Relaxed structures: Zn2In3

Films of Zn2In3 were cut with (100) or (101) faces. Each has the bulk's composition, and bare surfaces. The in-plane lattice was held at the bulk's, and all atoms relaxed.

Zn2In3 (P4/mbm), relaxed in PBEsol:
{"group": "P4/mbm", "cell": {"a": 7.176, "c": 4.143}, "sites": [["In", "2a", 0, 0, 0], ["In", "4h", 0.1754, 0.3246, 0.5], ["Zn", "4g", 0.1242, 0.6242, 0]]}

The (100) surface of Zn2In3 (P4/mbm), 10.8 Å film, relaxed in r2SCAN:
15
Lattice="7.1521 0 0 0 4.2661 0 0 0 22.6947" pbc="T T F"
In 0.676 2.133 6.661
In 3.166 0 7.284
Zn 5.866 0 7.26
Zn 0.814 0 8.765
In 5.721 2.133 9.226
In 2.275 2.133 10.034
Zn 4.211 0 10.252
In 0 0 11.347
Zn 2.941 0 12.443
In 4.878 2.133 12.661
In 1.431 2.133 13.469
Zn 6.338 0 13.93
Zn 1.286 0 15.435
In 3.986 0 15.41
In 6.476 2.133 16.034

The (100) surface of Zn2In3 (P4/mbm), 10.8 Å film, relaxed in PBEsol:
15
Lattice="7.176 0 0 0 4.1428 0 0 0 22.6947" pbc="T T F"
In 0.894 2.071 6.617
Zn 6.096 0 7.017
In 3.389 0 7.44
Zn 0.866 0 8.751
In 5.841 2.071 9.108
In 2.361 2.071 10.066
Zn 4.379 0 10.356
In 0 0 11.347
Zn 2.797 0 12.339
In 4.815 2.071 12.628
In 1.335 2.071 13.587
Zn 6.31 0 13.943
In 3.787 0 15.255
Zn 1.08 0 15.677
In 6.282 2.071 16.077

The (101) surface of Zn2In3 (P4/mbm), 12.6 Å film, relaxed in r2SCAN:
35
Lattice="7.1521 0 0 0 8.327 0 0 0 25.0225" pbc="T T F"
In 2.68 5.818 6.468
In 4.888 7.875 7.181
In 4.014 2.984 7.264
In 1.903 0.633 7.489
Zn 6.501 1.709 7.46
Zn 1.14 3.533 7.555
In 0.221 6.199 8.466
Zn 4.716 5.399 8.594
Zn 2.844 6.965 9.33
Zn 6.453 0.403 9.811
In 6.157 3.34 9.761
In 2.426 4.125 10.116
In 3.661 1.127 10.373
Zn 0.975 1.719 11.29
In 4.955 6.604 11.251
In 1.136 7.22 11.582
Zn 4.364 3.163 12.243
In 0 4.164 12.511
Zn 2.789 5.166 12.779
In 6.016 1.108 13.441
Zn 6.177 6.609 13.732
In 2.197 1.725 13.772
In 3.491 7.201 14.649
In 4.726 4.204 14.906
Zn 0.699 7.925 15.212
In 0.996 4.988 15.261
Zn 4.308 1.363 15.692
Zn 2.436 2.93 16.429
In 6.931 2.129 16.557
Zn 6.012 4.795 17.467
In 5.249 7.696 17.534
Zn 0.652 6.62 17.563
In 2.264 0.454 17.842
In 3.138 5.345 17.758
In 4.472 2.511 18.554

The (101) surface of Zn2In3 (P4/mbm), 12.6 Å film, relaxed in PBEsol:
35
Lattice="7.176 0 0 0 8.2859 0 0 0 25.0225" pbc="T T F"
In 2.618 5.676 6.673
In 3.901 2.849 7.435
In 4.743 7.81 7.353
Zn 6.425 1.638 7.482
Zn 1.012 3.448 7.565
In 1.777 0.576 7.923
In 0.16 6.078 8.579
Zn 4.679 5.304 8.682
Zn 2.825 6.813 9.583
Zn 6.456 0.237 9.82
In 6.101 3.246 9.8
In 2.363 4.044 10.134
In 3.788 1.007 10.561
Zn 1.043 1.662 11.008
In 5.028 6.405 11.412
In 1.092 7.2 11.805
Zn 4.43 3.231 12.226
In 0 4.144 12.511
Zn 2.746 5.057 12.796
In 6.084 1.088 13.218
In 2.147 1.882 13.611
Zn 6.133 6.625 14.015
In 3.388 7.28 14.461
In 4.813 4.243 14.889
In 1.075 5.041 15.223
Zn 0.72 8.051 15.203
Zn 4.351 1.475 15.439
Zn 2.497 2.984 16.341
In 7.016 2.21 16.444
In 5.399 7.712 17.099
Zn 6.164 4.84 17.457
Zn 0.751 6.65 17.54
In 3.275 5.438 17.588
In 2.433 0.478 17.67
In 4.558 2.611 18.35
